Relaxed structures: HgS

Hydrostatic pressure was applied to HgS. The atoms and the lattice relaxed at each pressure.

HgS (P3221), relaxed in optPBE-vdW (VASP):
{"group": "P3_221", "cell": {"a": 4.334, "c": 9.741}, "sites": [["Hg", "3a", 0, 0.2602, "1/3"], ["S", "3b", 0, 0.5226, "5/6"]]}

HgS (P3221), relaxed in LDA (SIESTA):
{"group": "P3_221", "cell": {"a": 3.878, "c": 9.304}, "sites": [["Hg", "3a", 0, 0.3351, "1/3"], ["S", "3b", 0, 0.4312, "5/6"]]}

HgS (P3221), at 0.5 GPa, relaxed in HSE06+D3 (VASP):
{"group": "P3_221", "cell": {"a": 4.225, "c": 9.554}, "sites": [["Hg", "3a", 0, 0.2675, "1/3"], ["S", "3b", 0, 0.521, "5/6"]]}

HgS (P3221), at 0.5 GPa, relaxed in rev-vdW-DF2 (VASP):
{"group": "P3_221", "cell": {"a": 4.152, "c": 9.512}, "sites": [["Hg", "3a", 0, 0.2951, "1/3"], ["S", "3b", 0, 0.4919, "5/6"]]}

HgS (P3221), at 0.5 GPa, relaxed in r2SCAN+D3(BJ) (VASP):
{"group": "P3_221", "cell": {"a": 4.15, "c": 9.516}, "sites": [["Hg", "3a", 0, 0.2822, "1/3"], ["S", "3b", 0, 0.5035, "5/6"]]}

HgS (P3221), at 0.5 GPa, relaxed in optPBE-vdW (VASP):
{"group": "P3_221", "cell": {"a": 4.282, "c": 9.69}, "sites": [["Hg", "3a", 0, 0.2699, "1/3"], ["S", "3b", 0, 0.5135, "5/6"]]}

HgS (P3221), at 0.5 GPa, relaxed in LDA (SIESTA):
{"group": "P3_221", "cell": {"a": 3.867, "c": 9.288}, "sites": [["Hg", "3a", 0, 0.3347, "1/3"], ["S", "3b", 0, 0.4291, "5/6"]]}

HgS (P3221), at 1 GPa, relaxed in HSE06+D3 (VASP):
{"group": "P3_221", "cell": {"a": 4.182, "c": 9.499}, "sites": [["Hg", "3a", 0, 0.2778, "1/3"], ["S", "3b", 0, 0.5125, "5/6"]]}

HgS (P3221), at 1 GPa, relaxed in rev-vdW-DF2 (VASP):
{"group": "P3_221", "cell": {"a": 4.122, "c": 9.483}, "sites": [["Hg", "3a", 0, 0.3012, "1/3"], ["S", "3b", 0, 0.4861, "5/6"]]}

HgS (P3221), at 1 GPa, relaxed in r2SCAN+D3(BJ) (VASP):
{"group": "P3_221", "cell": {"a": 4.12, "c": 9.483}, "sites": [["Hg", "3a", 0, 0.2888, "1/3"], ["S", "3b", 0, 0.4977, "5/6"]]}

HgS (P3221), at 1 GPa, relaxed in optPBE-vdW (VASP):
{"group": "P3_221", "cell": {"a": 4.239, "c": 9.647}, "sites": [["Hg", "3a", 0, 0.2782, "1/3"], ["S", "3b", 0, 0.5057, "5/6"]]}

HgS (P3221), at 1 GPa, relaxed in LDA (SIESTA):
{"group": "P3_221", "cell": {"a": 3.86, "c": 9.282}, "sites": [["Hg", "3a", 0, 0.3332, "1/3"], ["S", "3b", 0, 0.4287, "5/6"]]}

HgS (P3221), at 1.5 GPa, relaxed in HSE06+D3 (VASP):
{"group": "P3_221", "cell": {"a": 4.144, "c": 9.448}, "sites": [["Hg", "3a", 0, 0.2879, "1/3"], ["S", "3b", 0, 0.5048, "5/6"]]}

HgS (P3221), at 1.5 GPa, relaxed in rev-vdW-DF2 (VASP):
{"group": "P3_221", "cell": {"a": 4.097, "c": 9.458}, "sites": [["Hg", "3a", 0, 0.3062, "1/3"], ["S", "3b", 0, 0.4812, "5/6"]]}

HgS (P3221), at 1.5 GPa, relaxed in r2SCAN+D3(BJ) (VASP):
{"group": "P3_221", "cell": {"a": 4.095, "c": 9.455}, "sites": [["Hg", "3a", 0, 0.2943, "1/3"], ["S", "3b", 0, 0.4927, "5/6"]]}

HgS (P3221), at 1.5 GPa, relaxed in optPBE-vdW (VASP):
{"group": "P3_221", "cell": {"a": 4.204, "c": 9.611}, "sites": [["Hg", "3a", 0, 0.2853, "1/3"], ["S", "3b", 0, 0.4992, "5/6"]]}

HgS (P3221), at 1.5 GPa, relaxed in LDA (SIESTA):
{"group": "P3_221", "cell": {"a": 3.849, "c": 9.27}, "sites": [["Hg", "3a", 0, 0.3328, "1/3"], ["S", "3b", 0, 0.4257, "5/6"]]}

HgS (P3221), at 2 GPa, relaxed in HSE06+D3 (VASP) (doubtful: two programs disagree under rev-vdW-DF2):
{"group": "P3_221", "cell": {"a": 4.113, "c": 9.409}, "sites": [["Hg", "3a", 0, 0.2958, "1/3"], ["S", "3b", 0, 0.4983, "5/6"]]}

HgS (P3221), at 2 GPa, relaxed in rev-vdW-DF2 (VASP) (doubtful: two programs disagree under rev-vdW-DF2):
{"group": "P3_221", "cell": {"a": 4.075, "c": 9.436}, "sites": [["Hg", "3a", 0, 0.3102, "1/3"], ["S", "3b", 0, 0.4768, "5/6"]]}

HgS (P3221), at 2 GPa, relaxed in r2SCAN+D3(BJ) (VASP) (doubtful: two programs disagree under rev-vdW-DF2):
{"group": "P3_221", "cell": {"a": 4.073, "c": 9.43}, "sites": [["Hg", "3a", 0, 0.2993, "1/3"], ["S", "3b", 0, 0.4882, "5/6"]]}

HgS (P3221), at 2 GPa, relaxed in optPBE-vdW (VASP):
{"group": "P3_221", "cell": {"a": 4.173, "c": 9.581}, "sites": [["Hg", "3a", 0, 0.2914, "1/3"], ["S", "3b", 0, 0.4934, "5/6"]]}

HgS (P3221), at 2 GPa, relaxed in LDA (SIESTA):
{"group": "P3_221", "cell": {"a": 3.838, "c": 9.252}, "sites": [["Hg", "3a", 0, 0.3331, "1/3"], ["S", "3b", 0, 0.422, "5/6"]]}
